CaLaPd2Pb2 (P-3m1)

This crystal was modelled from CaLaCu2Ge2 (P-3m1) by replacing Ge by Pb, then replacing Cu by Pd.

Method
r2SCAN: meta-GGA DFT, gave the structure
HSE06: hybrid DFT, relaxed for itself
PBEsol: plane-wave DFT, relaxed for itself
MACE-MPA-0: machine-learned potential, relaxed for itself

Computing times, on virtual CPUs of a shared AMD EPYC server
Method | k-points | One run
r2SCAN | 10×10×5 | 50 s on 1 CPU
PBEsol | 10×10×5 | 36 s on 1 CPU
r2SCAN (second run) | 10×10×5 | 36 s on 1 CPU
HSE06 | 8×8×4 | 56 s on 4 CPUs
HISS | 8×8×4 | 51 s on 4 CPUs
MACE-MPA-0 | n/a | under 1 s on 1 CPU
PBEsol+DMFT (w2dynamics) | 8×8×6 | not given
One run is the wall time to compute the 6-atom cell from scratch, at fixed geometry with those k-points, plus any analysis of its bands, orbitals and charges, which differs between methods. DMFT's k-points and times are for primitive cells, which can have fewer atoms, and one run covers its bands and all the iterations of its loop.

A machine-learned potential finds that this structure, once disturbed, distorts and gains at least 23 meV per atom. HSE06 tends to make a metal's bands too wide and its moments too large, so a GGA is often nearer to measurement. The density of states is a broadened average over interpolated bands, and can be 20% or more from the value at the Fermi level itself.

Structure
The crystal is trigonal (P-3m1). Its primitive cell in POSCAR format:
CaLaPd2Pb2
1.0
4.8478 0 0
-2.4239 4.1983 0
0 0 7.1725
Ca Pd Pb La
1 2 2 1
Direct
0 0 0
0.3333 0.6667 0.2332
0.6667 0.3333 0.7668
0.3333 0.6667 0.7678
0.6667 0.3333 0.2322
0 0 0.5

Stability
At 0 K, PBEsol finds no imaginary vibration at the zone centre, though MACE-MPA-0 finds it unstable, with imaginary vibration at the zone centre (down to 33i cm⁻¹).

Properties
Property | r2SCAN | HSE06 | PBEsol | MACE-MPA-0
Formation energy (eV/atom) | −0.735 | −0.799 | −0.655 | −0.643
Volume per atom (Å³) | 24.33 | 24.37 | 23.40 | 24.95
Bulk modulus (GPa) | n/a | n/a | 70 | 53
Density of states at E_F (states/eV per atom) | 0.54 | 0.38 | 0.51 | n/a
Shear modulus (GPa) | n/a | n/a | 29 | 19
Debye temperature from elasticity (K) | n/a | n/a | 204 | 168
Highest phonon at Γ (cm⁻¹) | n/a | n/a | 194 | 160

It has no band gap in r2SCAN, and the states at the Fermi level are mainly Pb p and La d. It has none in HSE06 or HISS either. Dynamical mean-field theory (PBEsol+DMFT in w2dynamics; U = 5.1 eV and J = 0.7 eV on Pd d; no 4f states) describes the paramagnet at 600 K. Such results depend on U and J. The paramagnet is a Fermi liquid. It has a mass enhancement of 1.0 and no large unscreened d moment.